Relaxed structures: SrMgZn2Ge2

In SrMgZn2Ge2, a fraction x of the Sr atoms was replaced by Ba. Every composition used one cell of 12 atoms with 2 of these sites, and the atoms and the lattice relaxed.

SrMgZn2Ge2 (C2/m), relaxed in r2SCAN:
{"group": "C2/m", "cell": {"a": 7.385, "b": 4.277, "c": 7.901, "beta": 90.15}, "sites": [["Ge", "4i", 0.1675, 0.5, 0.2681], ["Mg", "2c", 0, 0, 0.5], ["Sr", "2a", 0, 0, 0], ["Zn", "4i", 0.1661, 0.5, 0.6874]]}

SrMgZn2Ge2 (C2/m), relaxed in PBEsol:
{"group": "C2/m", "cell": {"a": 7.395, "b": 4.302, "c": 7.607, "beta": 90.27}, "sites": [["Ge", "4i", 0.168, 0.5, 0.2671], ["Mg", "2c", 0, 0, 0.5], ["Sr", "2a", 0, 0, 0], ["Zn", "4i", 0.1661, 0.5, 0.6829]]}

BaSrMg2Zn4Ge4 (C2/m), relaxed in PBEsol:
{"group": "C2/m", "cell": {"a": 17.145, "b": 4.33, "c": 7.428, "beta": 115.29}, "sites": [["Ba", "2a", 0, 0, 0], ["Ge", "4i", 0.136, 0.5, 0.964], ["Ge", "4i", 0.1366, 0, 0.4717], ["Mg", "4i", 0.2494, 0, 0.2523], ["Sr", "2d", 0, 0.5, 0.5], ["Zn", "4i", 0.1599, 0.5, 0.325], ["Zn", "4i", 0.1652, 0, 0.8318]]}

BaMgZn2Ge2 (C2/m), relaxed in r2SCAN:
{"group": "C2/m", "cell": {"a": 7.478, "b": 4.339, "c": 8.118, "beta": 90.22}, "sites": [["Ba", "2a", 0, 0, 0], ["Ge", "4i", 0.168, 0.5, 0.279], ["Mg", "2c", 0, 0, 0.5], ["Zn", "4i", 0.1657, 0.5, 0.6705]]}

BaMgZn2Ge2 (C2/m), relaxed in PBEsol:
{"group": "C2/m", "cell": {"a": 7.487, "b": 4.345, "c": 7.851, "beta": 90.21}, "sites": [["Ba", "2a", 0, 0, 0], ["Ge", "4i", 0.1676, 0.5, 0.2779], ["Mg", "2c", 0, 0, 0.5], ["Zn", "4i", 0.166, 0.5, 0.6698]]}
